Relaxed structures: ZnSnSiO5

One point defect at a time was put into ZnSnSiO5: Zn vacancy (2-fold site); Sn vacancy; Zn-on-Sn antisite. The perfect cell has 48 atoms. Its lattice was held, and the atoms relaxed.

ZnSnSiO5 (Amm2), relaxed in PBEsol:
{"group": "Amm2", "cell": {"a": 9.935, "b": 3.699, "c": 9.785}, "sites": [["O", "2a", 0, 0, 0.7856], ["O", "2b", 0.5, 0, 0.2108], ["O", "4c", 0.1546, 0, 0.0642], ["O", "4c", 0.2305, 0, 0.2986], ["O", "4c", 0.3216, 0, 0.6747], ["O", "4c", 0.3735, 0, 0.9698], ["Si", "4c", 0.3273, 0, 0.1352], ["Sn", "4c", 0.1979, 0, 0.865], ["Zn", "2a", 0, 0, 0.1752], ["Zn", "2b", 0.5, 0, 0.8133]]}

A neutral Zn vacancy (2-fold site) in ZnSnSiO5 (Amm2), 48-atom cell, spin-polarized, relaxed in PBEsol:
{"group": "Amm2", "cell": {"a": 9.935, "b": 11.096, "c": 9.785}, "sites": [["O", "2a", 0, 0, 0.2161], ["O", "2b", 0.5, 0, 0.7863], ["O", "4c", 0.1653, 0, 0.9377], ["O", "4c", 0.2333, 0, 0.7001], ["O", "4c", 0.3297, 0, 0.3269], ["O", "4c", 0.3814, 0, 0.0297], ["O", "4d", 0, 0.1993, 0.6957], ["O", "4e", 0.5, 0.1687, 0.292], ["O", "8f", 0.1575, 0.1614, 0.4348], ["O", "8f", 0.2404, 0.1656, 0.2007], ["O", "8f", 0.3242, 0.1666, 0.8266], ["O", "8f", 0.3725, 0.1685, 0.5325], ["Si", "4c", 0.3262, 0, 0.8626], ["Si", "8f", 0.3277, 0.1668, 0.3661], ["Sn", "4c", 0.1969, 0, 0.136], ["Sn", "8f", 0.1937, 0.167, 0.6374], ["Zn", "2b", 0.5, 0, 0.1936], ["Zn", "4d", 0, 0.1657, 0.3271], ["Zn", "4e", 0.5, 0.1668, 0.6857]]}

A neutral Sn vacancy in ZnSnSiO5 (Amm2), 48-atom cell, spin-polarized, relaxed in PBEsol:
47
Lattice="0 5.5481 4.8924 0 5.5481 -4.8924 -9.9348 0 0" pbc="T T T"
O -6.103 5.548 -4.716
O -3.884 5.548 -4.686
Sn -2.094 5.548 -3.552
O -2.446 3.669 -2.989
Zn -5.237 5.548 -3.009
O -2.446 7.427 -2.989
O -7.669 3.839 -2.757
O -0.257 5.548 -2.787
O -7.669 7.258 -2.757
O -4.98 3.71 -2.066
O -4.98 7.386 -2.066
Zn -9.787 3.961 -1.774
Zn -9.787 7.135 -1.774
O -3.242 5.548 -1.72
Si -3.261 3.705 -1.371
Si -3.261 7.391 -1.371
Si -6.745 3.842 -1.274
O -6.527 5.548 -1.339
Si -6.745 7.254 -1.274
O -1.512 3.683 -0.694
O -1.512 7.414 -0.694
O -8.399 3.687 -0.504
O -8.399 7.41 -0.504
O -6.226 3.505 0.317
O -3.68 3.73 0.267
O -3.68 7.366 0.267
O -6.226 7.591 0.317
Sn -1.89 3.693 1.285
Sn -1.89 7.403 1.285
Sn -7.96 3.55 1.44
Sn -7.96 7.546 1.44
Zn -4.942 3.619 1.783
Zn -4.942 7.478 1.783
O -7.682 5.548 1.87
O -2.255 5.548 1.931
O -0.009 3.705 2.184
O -0.009 7.392 2.184
O -4.92 5.548 2.668
O -6.619 3.776 3.121
O -6.619 7.321 3.121
O -3.239 3.722 3.155
O -3.239 7.374 3.155
Zn -9.891 5.548 3.317
Si -6.592 5.548 3.443
Si -3.27 5.548 3.484
O -8.15 5.548 4.144
O -1.635 5.548 4.277

A neutral Zn-on-Sn antisite in ZnSnSiO5 (Amm2), 48-atom cell, spin-polarized, relaxed in PBEsol:
48
Lattice="0 5.5481 4.8924 0 5.5481 -4.8924 -9.9348 0 0" pbc="T T T"
O -6.253 5.548 -4.656
O -3.796 5.548 -4.6
Zn -8.086 5.548 -3.694
Sn -2.012 5.548 -3.548
Zn -5.088 5.548 -3.065
O -2.371 3.679 -2.95
O -2.371 7.417 -2.95
O -7.646 3.846 -2.847
O -0.089 5.548 -2.818
O -7.646 7.25 -2.847
O -4.952 3.7 -2.069
O -4.952 7.396 -2.069
Zn -9.865 3.835 -1.733
O -3.193 5.548 -1.708
Zn -9.865 7.262 -1.733
O -6.515 5.548 -1.456
Si -3.253 3.705 -1.344
Si -6.7 3.797 -1.295
Si -6.7 7.3 -1.295
Si -3.253 7.391 -1.344
O -1.52 3.665 -0.665
O -1.52 7.431 -0.665
O -8.381 3.745 -0.562
O -8.381 7.351 -0.562
O -6.207 3.528 0.31
O -3.687 3.741 0.287
O -3.687 7.355 0.287
O -6.207 7.568 0.31
Sn -1.921 3.696 1.3
Sn -1.921 7.4 1.3
Sn -7.94 3.596 1.387
Sn -7.94 7.5 1.387
Zn -4.956 3.676 1.816
Zn -4.956 7.421 1.816
O -7.614 5.548 1.877
O -2.229 5.548 1.967
O -9.929 3.67 2.134
O -9.929 7.426 2.134
O -4.968 5.548 2.784
O -6.724 3.697 3.144
O -6.724 7.399 3.144
O -3.229 3.724 3.179
Zn -0.014 5.548 3.204
O -3.229 7.372 3.179
Si -6.729 5.548 3.491
Si -3.28 5.548 3.556
O -8.338 5.548 4.199
O -1.596 5.548 4.282
